Relaxed structures: VCu5Al2

One point defect at a time was put into VCu5Al2: Cu-on-V antisite; Al-on-Cu antisite (next to 8 Cu); Cu vacancy (next to 4 Al, 2 Cu and 2 V). The perfect cell has 32 atoms. Its lattice was held, and the atoms relaxed.

VCu5Al2 (Pmmm), spin-polarized, relaxed in r2SCAN+rVV10:
{"group": "Pmmm", "cell": {"a": 4.111, "b": 4.111, "c": 5.911}, "sites": [["Al", "1c", 0, 0, 0.5], ["Al", "1f", 0.5, 0.5, 0], ["Cu", "1h", 0.5, 0.5, 0.5], ["Cu", "2r", 0, 0.5, 0.2568], ["Cu", "2s", 0.5, 0, 0.2565], ["V", "1a", 0, 0, 0]]}

A neutral Cu-on-V antisite in VCu5Al2 (Pmmm), 32-atom cell, spin-polarized, relaxed in r2SCAN:
{"group": "Cmmm", "cell": {"a": 8.249, "b": 11.861, "c": 8.249}, "sites": [["Al", "4i", 0, 0.2524, 0], ["Al", "4j", 0, 0.2496, 0.5], ["Al", "8o", 0.2494, 0.5, 0.2509], ["Cu", "2a", 0, 0, 0], ["Cu", "8m", 0.25, 0.25, 0.2486], ["Cu", "8n", 0, 0.1257, 0.2457], ["Cu", "8n", 0, 0.3714, 0.2491], ["Cu", "8p", 0.2459, 0.1257, 0], ["Cu", "8q", 0.2489, 0.129, 0.5], ["V", "2b", 0, 0.5, 0], ["V", "2c", 0, 0.5, 0.5], ["V", "2d", 0, 0, 0.5]]}

A neutral Cu-on-V antisite in VCu5Al2 (Pmmm), 32-atom cell, spin-polarized, relaxed in PBEsol:
{"group": "Cmmm", "cell": {"a": 8.277, "b": 11.559, "c": 8.277}, "sites": [["Al", "4i", 0, 0.2527, 0], ["Al", "4j", 0, 0.2496, 0.5], ["Al", "8o", 0.2493, 0.5, 0.2498], ["Cu", "2a", 0, 0, 0], ["Cu", "8m", 0.25, 0.25, 0.25], ["Cu", "8n", 0, 0.1245, 0.247], ["Cu", "8n", 0, 0.3734, 0.2499], ["Cu", "8p", 0.2469, 0.1255, 0], ["Cu", "8q", 0.2492, 0.1258, 0.5], ["V", "2b", 0, 0.5, 0], ["V", "2c", 0, 0.5, 0.5], ["V", "2d", 0, 0, 0.5]]}

A neutral Cu-on-V antisite in VCu5Al2 (Pmmm), 32-atom cell, spin-polarized, relaxed in r2SCAN+rVV10:
{"group": "Cmmm", "cell": {"a": 8.223, "b": 11.822, "c": 8.223}, "sites": [["Al", "4i", 0, 0.2524, 0], ["Al", "4j", 0, 0.2495, 0.5], ["Al", "8o", 0.2495, 0.5, 0.2507], ["Cu", "2a", 0, 0, 0], ["Cu", "8m", 0.25, 0.25, 0.2488], ["Cu", "8n", 0, 0.1257, 0.2457], ["Cu", "8n", 0, 0.3715, 0.2492], ["Cu", "8p", 0.2459, 0.1258, 0], ["Cu", "8q", 0.2489, 0.1289, 0.5], ["V", "2b", 0, 0.5, 0], ["V", "2c", 0, 0.5, 0.5], ["V", "2d", 0, 0, 0.5]]}

A neutral Al-on-Cu antisite (next to 8 Cu) in VCu5Al2 (Pmmm), 32-atom cell, spin-polarized, relaxed in r2SCAN:
{"group": "Cmmm", "cell": {"a": 8.249, "b": 11.861, "c": 8.249}, "sites": [["Al", "2a", 0, 0, 0], ["Al", "4i", 0, 0.2526, 0], ["Al", "4j", 0, 0.2507, 0.5], ["Al", "8o", 0.2477, 0.5, 0.2539], ["Cu", "2b", 0, 0.5, 0], ["Cu", "2c", 0, 0.5, 0.5], ["Cu", "2d", 0, 0, 0.5], ["Cu", "8n", 0, 0.1218, 0.2503], ["Cu", "8n", 0, 0.3781, 0.2502], ["Cu", "8p", 0.2493, 0.1204, 0], ["Cu", "8q", 0.2494, 0.1233, 0.5], ["V", "8m", 0.25, 0.25, 0.2491]]}

A neutral Al-on-Cu antisite (next to 8 Cu) in VCu5Al2 (Pmmm), 32-atom cell, spin-polarized, relaxed in PBEsol:
{"group": "Cmmm", "cell": {"a": 8.277, "b": 11.559, "c": 8.277}, "sites": [["Al", "2a", 0, 0, 0], ["Al", "4i", 0, 0.2552, 0], ["Al", "4j", 0, 0.2496, 0.5], ["Al", "8o", 0.2477, 0.5, 0.2538], ["Cu", "2b", 0, 0.5, 0], ["Cu", "2c", 0, 0.5, 0.5], ["Cu", "2d", 0, 0, 0.5], ["Cu", "8n", 0, 0.1249, 0.2486], ["Cu", "8n", 0, 0.3753, 0.2517], ["Cu", "8p", 0.2472, 0.1235, 0], ["Cu", "8q", 0.2496, 0.374, 0.5], ["V", "8m", 0.25, 0.25, 0.2496]]}

A neutral Al-on-Cu antisite (next to 8 Cu) in VCu5Al2 (Pmmm), 32-atom cell, spin-polarized, relaxed in r2SCAN+rVV10:
{"group": "Cmmm", "cell": {"a": 8.223, "b": 11.822, "c": 8.223}, "sites": [["Al", "2a", 0, 0, 0], ["Al", "4i", 0, 0.2526, 0], ["Al", "4j", 0, 0.2508, 0.5], ["Al", "8o", 0.2477, 0.5, 0.254], ["Cu", "2b", 0, 0.5, 0], ["Cu", "2c", 0, 0.5, 0.5], ["Cu", "2d", 0, 0, 0.5], ["Cu", "8n", 0, 0.1219, 0.2504], ["Cu", "8n", 0, 0.3781, 0.2503], ["Cu", "8p", 0.2495, 0.1205, 0], ["Cu", "8q", 0.2494, 0.1234, 0.5], ["V", "8m", 0.25, 0.25, 0.249]]}

A neutral Cu vacancy (next to 4 Al, 2 Cu and 2 V) in VCu5Al2 (Pmmm), 32-atom cell, spin-polarized, relaxed in r2SCAN:
{"group": "Amm2", "cell": {"a": 8.249, "b": 8.249, "c": 11.861}, "sites": [["Al", "4c", 0.2446, 0, 0.7526], ["Al", "4c", 0.2512, 0, 0.2507], ["Al", "4d", 0, 0.236, 0.9958], ["Al", "4e", 0.5, 0.2478, 0.5013], ["Cu", "2a", 0, 0, 0.1308], ["Cu", "2a", 0, 0, 0.3807], ["Cu", "2a", 0, 0, 0.6169], ["Cu", "2b", 0.5, 0, 0.1177], ["Cu", "2b", 0.5, 0, 0.3786], ["Cu", "2b", 0.5, 0, 0.6259], ["Cu", "2b", 0.5, 0, 0.8803], ["Cu", "4c", 0.2363, 0, 0.9927], ["Cu", "4c", 0.2531, 0, 0.5027], ["Cu", "8f", 0.2475, 0.2459, 0.1204], ["Cu", "8f", 0.2526, 0.2461, 0.3787], ["V", "4d", 0, 0.2395, 0.7538], ["V", "4e", 0.5, 0.2499, 0.2492]]}

A neutral Cu vacancy (next to 4 Al, 2 Cu and 2 V) in VCu5Al2 (Pmmm), 32-atom cell, spin-polarized, relaxed in PBEsol:
{"group": "Amm2", "cell": {"a": 8.277, "b": 8.277, "c": 11.559}, "sites": [["Al", "4c", 0.2393, 0, 0.7544], ["Al", "4c", 0.2515, 0, 0.2503], ["Al", "4d", 0, 0.2342, 0.9951], ["Al", "4e", 0.5, 0.2472, 0.5011], ["Cu", "2a", 0, 0, 0.1336], ["Cu", "2a", 0, 0, 0.3786], ["Cu", "2a", 0, 0, 0.6171], ["Cu", "2b", 0.5, 0, 0.1202], ["Cu", "2b", 0.5, 0, 0.375], ["Cu", "2b", 0.5, 0, 0.6324], ["Cu", "2b", 0.5, 0, 0.8755], ["Cu", "4c", 0.2367, 0, 0.9932], ["Cu", "4c", 0.2552, 0, 0.5024], ["Cu", "8f", 0.2482, 0.2471, 0.1233], ["Cu", "8f", 0.2522, 0.2468, 0.3756], ["V", "4d", 0, 0.2408, 0.7528], ["V", "4e", 0.5, 0.2489, 0.2493]]}

A neutral Cu vacancy (next to 4 Al, 2 Cu and 2 V) in VCu5Al2 (Pmmm), 32-atom cell, spin-polarized, relaxed in r2SCAN+rVV10:
{"group": "Amm2", "cell": {"a": 8.223, "b": 8.223, "c": 11.822}, "sites": [["Al", "4c", 0.2443, 0, 0.7527], ["Al", "4c", 0.2512, 0, 0.2506], ["Al", "4d", 0, 0.2355, 0.9956], ["Al", "4e", 0.5, 0.2478, 0.5013], ["Cu", "2a", 0, 0, 0.131], ["Cu", "2a", 0, 0, 0.3808], ["Cu", "2a", 0, 0, 0.6167], ["Cu", "2b", 0.5, 0, 0.1177], ["Cu", "2b", 0.5, 0, 0.3785], ["Cu", "2b", 0.5, 0, 0.6261], ["Cu", "2b", 0.5, 0, 0.8803], ["Cu", "4c", 0.2362, 0, 0.9927], ["Cu", "4c", 0.2532, 0, 0.5027], ["Cu", "8f", 0.2475, 0.2459, 0.1205], ["Cu", "8f", 0.2527, 0.246, 0.3786], ["V", "4d", 0, 0.2394, 0.7539], ["V", "4e", 0.5, 0.2499, 0.2492]]}
